Relaxed structures: PtPdS4

One point defect at a time was put into a sheet of PtPdS4: Pd-on-S antisite (next to 1 Pd and 2 Pt); S-on-Pd antisite. The perfect cell has 36 atoms. Its lattice was held, and the atoms relaxed.

A neutral Pd-on-S antisite (next to 1 Pd and 2 Pt) in a sheet of PtPdS4, 36-atom cell, relaxed in PBEsol (GPAW):
36
Lattice="0 -12.1959 0 10.5678 6.098 0 0 0 15.4509" pbc="T T F"
S 0.012 -10.174 6.493
S 1.761 -7.075 6.461
S 5.284 -7.112 6.502
S 3.525 -4.071 6.505
S 7.041 -4.069 6.504
S 1.761 -0.995 6.489
S 5.305 -1.028 6.479
S 8.806 -1.014 6.502
S 3.511 2.022 6.493
S 7.049 2.029 6.504
S 10.566 2.027 6.505
S 8.786 5.07 6.479
Pt 0.005 -12.189 7.68
Pd 1.761 -9.145 7.681
Pt 0.006 -6.107 7.725
Pt 3.516 -6.107 7.725
Pt 7.053 -6.102 7.726
Pd 8.811 -3.053 7.718
Pd 1.761 -3.042 7.716
Pd 5.28 -3.044 7.73
Pt 3.518 0.007 7.68
Pt 7.037 -0.004 7.726
Pd 5.28 3.045 7.718
Pd 8.81 3.054 7.73
S 0.014 -8.16 8.948
S 3.509 -8.16 8.948
S 1.761 -5.086 8.948
S 8.838 -5.082 8.946
S 0.02 -1.999 8.944
S 3.503 -1.999 8.944
S 5.253 1.016 8.946
S 5.284 -5.089 8.955
S 7.046 -2.033 8.953
S 8.807 1.009 8.955
S 7.045 4.065 8.953
Pd 1.761 -11.169 9.203

A neutral S-on-Pd antisite in a sheet of PtPdS4, 36-atom cell, relaxed in PBEsol (GPAW):
36
Lattice="0 -12.1959 0 10.5678 6.098 0 0 0 15.4509" pbc="T T F"
S 1.761 -7.099 6.436
S 10.561 -4.072 6.436
S 3.529 2.026 6.436
S 5.278 -7.115 6.498
S 8.819 -7.101 6.505
S 0.002 -4.084 6.505
S 3.52 -4.084 6.505
S 7.061 -4.062 6.506
S 1.761 -1.002 6.5
S 5.271 -1.003 6.505
S 8.812 -1.017 6.498
S 7.029 2.036 6.506
Pt 0.011 -12.173 7.726
S 1.761 -9.147 7.725
Pd 5.259 -9.147 7.725
Pt 0.011 -6.121 7.725
Pt 3.511 -6.121 7.725
Pt 7.045 -6.098 7.725
Pd 1.761 -3.049 7.725
Pd 5.284 -3.049 7.725
Pd 8.831 -3.049 7.725
Pt 3.511 0.023 7.726
Pt 7.045 0 7.725
Pd 8.806 3.049 7.725
S 7.029 -8.134 8.945
S 5.271 -5.095 8.946
S 0.002 -2.014 8.946
S 3.52 -2.014 8.946
S 7.061 -2.036 8.945
S 8.819 1.003 8.946
S 3.529 -8.124 9.014
S 1.761 -5.096 8.951
S 8.812 -5.081 8.953
S 10.561 -2.026 9.014
S 1.761 1.001 9.014
S 5.278 1.017 8.953
